Relaxed structures: SiC

Films of SiC with (11-20) faces were cut to different thicknesses. Each has the bulk's composition, and bare surfaces. The in-plane lattice was held at the bulk's, and all atoms relaxed.

The (11-20) surface of SiC (P-6m2), 6.2 Å film, relaxed in PBE (GPAW):
16
Lattice="5.3816 0 0 0 5.3495 0 0 0 17.6355" pbc="T T F"
Si 1.33 4.436 6.316
Si 4.052 4.436 6.316
C 2.01 0.826 6.719
C 3.371 0.826 6.719
C 1.912 3.602 7.996
C 3.47 3.602 7.996
Si 1.188 1.835 8.097
Si 4.193 1.835 8.097
Si 1.188 4.51 9.538
Si 4.193 4.51 9.538
C 1.912 0.927 9.639
C 3.47 0.927 9.639
C 2.01 3.501 10.916
C 3.371 3.501 10.916
Si 1.33 1.761 11.32
Si 4.052 1.761 11.32

The (11-20) surface of SiC (P-6m2), 7.7 Å film, relaxed in PBE (GPAW):
20
Lattice="5.3816 0 0 0 5.3495 0 0 0 19.1806" pbc="T T F"
Si 1.322 4.418 6.356
Si 4.059 4.418 6.356
C 2.009 0.821 6.676
C 3.373 0.821 6.676
Si 1.189 1.826 8.042
Si 4.193 1.826 8.042
C 1.909 3.599 8.038
C 3.473 3.599 8.038
C 1.898 0.926 9.59
C 3.484 0.926 9.59
Si 1.194 4.493 9.59
Si 4.188 4.493 9.59
Si 1.189 1.826 11.138
Si 4.193 1.826 11.138
C 1.909 3.599 11.143
C 3.473 3.599 11.143
C 2.009 0.821 12.504
C 3.373 0.821 12.504
Si 1.322 4.418 12.825
Si 4.059 4.418 12.825

The (11-20) surface of SiC (P-6m2), 9.3 Å film, relaxed in PBE (GPAW):
24
Lattice="5.3816 0 0 0 5.3495 0 0 0 20.7258" pbc="T T F"
Si 1.323 4.415 6.34
Si 4.059 4.415 6.34
C 2.009 0.812 6.699
C 3.373 0.812 6.699
C 1.907 3.592 8.021
C 3.474 3.592 8.021
Si 1.189 1.822 8.064
Si 4.193 1.822 8.064
C 1.89 0.919 9.616
C 3.491 0.919 9.616
Si 1.195 4.488 9.561
Si 4.187 4.488 9.561
C 1.89 3.594 11.11
C 3.491 3.594 11.11
Si 1.195 1.813 11.165
Si 4.187 1.813 11.165
C 1.907 0.917 12.705
C 3.474 0.917 12.705
Si 1.189 4.496 12.662
Si 4.193 4.496 12.662
C 2.009 3.487 14.027
C 3.373 3.487 14.027
Si 1.323 1.74 14.386
Si 4.059 1.74 14.386

The (11-20) surface of SiC (P-6m2), 10.8 Å film, relaxed in PBE (GPAW):
28
Lattice="5.3816 0 0 0 5.3495 0 0 0 22.271" pbc="T T F"
Si 1.323 4.408 6.35
Si 4.058 4.408 6.35
C 2.008 0.809 6.689
C 3.373 0.809 6.689
Si 1.188 1.817 8.05
Si 4.193 1.817 8.05
C 1.907 3.589 8.032
C 3.475 3.589 8.032
C 1.889 0.915 9.599
C 3.492 0.915 9.599
Si 1.194 4.483 9.575
Si 4.187 4.483 9.575
Si 1.196 1.811 11.135
Si 4.185 1.811 11.135
C 1.883 3.595 11.135
C 3.499 3.595 11.135
C 1.889 0.915 12.672
C 3.492 0.915 12.672
Si 1.194 4.483 12.696
Si 4.187 4.483 12.696
Si 1.188 1.817 14.221
Si 4.193 1.817 14.221
C 1.907 3.589 14.239
C 3.475 3.589 14.239
C 2.008 0.809 15.582
C 3.373 0.809 15.582
Si 1.323 4.408 15.921
Si 4.058 4.408 15.921
